Relaxed structures: PbCdSeTe

In PbCdSeTe, every Cd atom was replaced by Mg, Zn or Hg. Each began in the structure of PbCdSeTe, and the atoms and the lattice relaxed within its symmetry.

PbCdSeTe (R3m), relaxed in LDA (SIESTA):
{"group": "R3m", "cell": {"a": 4.255, "c": 20.705}, "sites": [["Cd", "3a", 0, 0, 0.7559], ["Pb", "3a", 0, 0, 0.2452], ["Se", "3a", 0, 0, 0.4908], ["Te", "3a", 0, 0, 0.0081]]}

PbZnSeTe (R3m), unstable to distortion according to a learned potential, relaxed in PBEsol (our DFT code):
{"group": "R3m", "cell": {"a": 4.13, "c": 20.591}, "sites": [["Pb", "3a", 0, 0, 0.2436], ["Se", "3a", 0, 0, 0.4886], ["Te", "3a", 0, 0, 0.0156], ["Zn", "3a", 0, 0, 0.7522]]}

PbZnSeTe (R3m), unstable to distortion according to a learned potential, relaxed in r2SCAN (our DFT code):
{"group": "R3m", "cell": {"a": 4.257, "c": 22.45}, "sites": [["Pb", "3a", 0, 0, 0.2372], ["Se", "3a", 0, 0, 0.5034], ["Te", "3a", 0, 0, 0.0267], ["Zn", "3a", 0, 0, 0.7326]]}

PbHgSeTe (R3m), unstable to distortion according to a learned potential, relaxed in LDA (SIESTA):
{"group": "R3m", "cell": {"a": 4.276, "c": 20.595}, "sites": [["Hg", "3a", 0, 0, 0.2454], ["Pb", "3a", 0, 0, 0.7555], ["Se", "3a", 0, 0, 0.507], ["Te", "3a", 0, 0, 0.9921]]}

PbMgSeTe (R3m), held on the lattice of PbCdSeTe, relaxed in r2SCAN (our DFT code):
{"group": "R3m", "cell": {"a": 4.328, "c": 21.2}, "sites": [["Mg", "3a", 0, 0, 0.2411], ["Pb", "3a", 0, 0, 0.753], ["Se", "3a", 0, 0, 0.5133], ["Te", "3a", 0, 0, 0.9926]]}
